Computed properties of WVSi (I4mm)

WVSi was built from WGeSi (I4mm; itself made from WSi2 by substitution) by replacing Ge by V.

Structure relaxed by PBE in the program Quantum ESPRESSO. Relaxed separately: the machine-learned potential PET-OMat-S.

Computing times, on virtual CPUs of a shared server
Method | k-points | One run
PBE (Quantum ESPRESSO) | 12×12×12 | 2.2 min on 1 CPU
revTPSS (VASP) | 12×12×12 | not given
PET-OMat-S | n/a | under 1 s on 1 CPU
One run is the wall time to compute the 3-atom cell from scratch, at fixed geometry with those k-points, plus any analysis of its bands, orbitals and charges, which differs between methods.

The density of states is a broadened average over interpolated bands, and can be 20% or more from the value at the Fermi level itself. The Fermi velocity is from interpolated bands, which at times puts it 10 to 20% too low.

The crystal is tetragonal (I4mm). Its primitive cell in POSCAR format:
WVSi
1.0
0 -3.1984 0
-3.1984 0 0
-1.5992 -1.5992 -4.1041
Si V W
1 1 1
Direct
0.3323 0.3323 0.3354
0.666 0.666 0.6681
0.0017 0.0017 0.9965

At 0 K, PET-OMat-S finds no imaginary vibration in a supercell of 24 atoms.

Property | PBE | PET-OMat-S
Formation energy (eV/atom) | −0.210 | −0.217
Volume per atom (Å³) | 13.99 | 14.07
Bulk modulus (GPa) | n/a | 216
Density of states at E_F (states/eV per atom) | 0.82 | n/a
Mean Fermi velocity (10⁵ m/s) | 3.6 | n/a

It has no band gap in PBE, and the states at the Fermi level are mainly V d and W d.